Computed properties of ZrGePbO6 (P2)

This crystal was built from SnGeSiO6 (P2; itself made from SiO2 by substitution) by replacing Si by Pb, then replacing Sn by Zr.

How was it computed?
PBEsol: plane-wave DFT (VASP), gave the structure
HSE06@PBE: hybrid DFT (GPAW), at the PBEsol geometry
MACE-MPA-0: machine-learned potential, relaxed for itself

Computing times, on virtual CPUs of a shared server
Method | k-points | One run
PBEsol (VASP) | 5×4×5 | not given
r2SCAN (VASP) | 5×4×5 | not given
HSE06@PBE (GPAW) | 3×2×3 | 3.5 min on 4 CPUs
MACE-MPA-0 | n/a | under 1 s on 1 CPU
One run is the wall time to compute the 9-atom cell from scratch, at fixed geometry with those k-points, plus any analysis of its bands, orbitals and charges, which differs between methods.

A machine-learned potential finds that this structure, once disturbed, distorts and gains at least 44 meV per atom. Spin-orbit coupling is left out of the properties listed below, though the crystal holds Pb.

Where are the atoms?
The crystal is monoclinic (P2). Its primitive cell in POSCAR format:
ZrGePbO6
1.0
5.8299 0 0.0622
0 6.5093 0
-2.8612 0 5.2339
O Pb Ge Zr
6 1 1 1
Direct
0.7852 0.5138 0.6318
0.2036 0.1677 0.8076
0.5347 0.8154 0.7536
0.2148 0.5138 0.3682
0.7964 0.1677 0.1924
0.4652 0.8154 0.2464
0 0.3514 0.5
0.5 0.6632 0.5
0.5 0.9916 0

What does the calculation predict?
Property | PBEsol | HSE06@PBE | MACE-MPA-0
Band gap (eV) | 2.20 | 3.88 | n/a
Formation energy (eV/atom) | −1.786 | n/a | −1.866
Volume per atom (Å³) | 22.20 | n/a | 23.16

In PBEsol the gap is nearly direct; the valence edge is mainly O p; the conduction edge is mainly O p and Pb s.

What is known of its stability?
At 0 K, MACE-MPA-0 finds it unstable, with imaginary vibration at the zone centre (down to 83i cm⁻¹).